Relaxed structures: BaSrSi4

In BaSrSi4, one Si atom in 16 (site 1 of 2) was replaced by Al, Ge or As. All runs used one cell of 24 atoms, in which the atoms and the lattice relaxed.

Al substituting for Si (site 1 of 2) in BaSrSi4 (P2/m), 1 in 16, relaxed in PBEsol (VASP):
24
Lattice="-5.0635 0 6.9723 5.1012 0 7.0022 -5.0823 8.0981 -0.015" pbc="T T T"
Si -2.804 4.071 2.325
Ba 0.008 2.025 3.483
Ba -5.076 6.093 3.479
Si -2.305 8.033 4.636
Si -2.248 0.011 4.698
Si -2.248 4.038 4.698
Si -2.927 2.025 5.844
Al 2.33 2.025 5.844
Si -2.924 6.045 5.84
Si -8.006 6.102 5.825
Sr -5.059 0.008 6.977
Sr -5.059 4.041 6.977
Sr 0.012 4.072 7.002
Sr -5.07 8.075 6.987
Si -2.138 2.025 8.112
Si -7.196 6.068 8.086
Si -2.114 6.08 8.101
Si 2.861 2.025 8.216
Si -7.863 8.082 9.241
Si -2.781 4.065 9.256
Si -2.786 8.076 9.312
Ba 0.035 2.025 10.457
Ba -5.057 6.055 10.466
Si -2.286 4.114 11.623

Ge substituting for Si (site 1 of 2) in BaSrSi4 (P2/m), 1 in 16, relaxed in PBEsol (VASP):
24
Lattice="-5.1225 0 6.898 5.1888 0 6.9489 -5.1557 8.0558 -0.0255" pbc="T T T"
Si -2.131 2.014 1.141
Si -2.853 4.024 2.271
Ba -5.131 6.052 3.431
Ba 0.015 2.014 3.453
Si -2.269 0.002 4.638
Si -2.269 4.026 4.638
Si -2.245 8.026 4.617
Si -2.969 2.014 5.789
Ge 2.127 2.014 5.821
Si -8.124 6.045 5.758
Si -2.968 6.038 5.784
Sr -5.12 0 6.895
Sr -5.12 4.028 6.895
Sr 0.016 4.048 6.933
Sr -5.139 8.036 6.907
Si -2.117 2.014 8.034
Si -7.282 6.033 8.008
Si -2.126 6.05 8.034
Si 2.335 0.004 9.22
Si -2.817 4.033 9.181
Si -7.972 8.051 9.155
Ba 0.052 2.014 10.383
Ba -5.098 6.032 10.354
Si -2.212 4.058 11.54

As substituting for Si (site 1 of 2) in BaSrSi4 (P2/m), 1 in 16, relaxed in PBEsol (VASP):
24
Lattice="-5.088 0 6.9153 5.1537 0 6.9654 -5.1209 8.0904 -0.0251" pbc="T T T"
Si -2.119 2.023 1.196
Si -2.845 4.043 2.29
Ba -5.094 6.09 3.438
Ba 0.021 2.023 3.476
Si -2.229 8.004 4.601
Si -2.262 0.007 4.657
Si -2.262 4.038 4.657
Si -2.941 2.023 5.804
As 2.206 2.023 5.83
Si -8.071 6.085 5.774
Si -2.95 6.05 5.799
Sr -5.095 4.042 6.906
Sr 0.017 4.069 6.948
Sr -5.104 8.067 6.922
Sr 5.146 0.003 6.957
Si -7.244 6.055 8.026
Si -2.101 2.023 8.051
Si -2.124 6.08 8.051
Si -2.808 4.052 9.186
Si -7.929 8.084 9.161
Si 2.309 0.003 9.255
Ba 0.04 2.023 10.424
Ba -5.061 6.046 10.379
Si -2.196 4.131 11.541
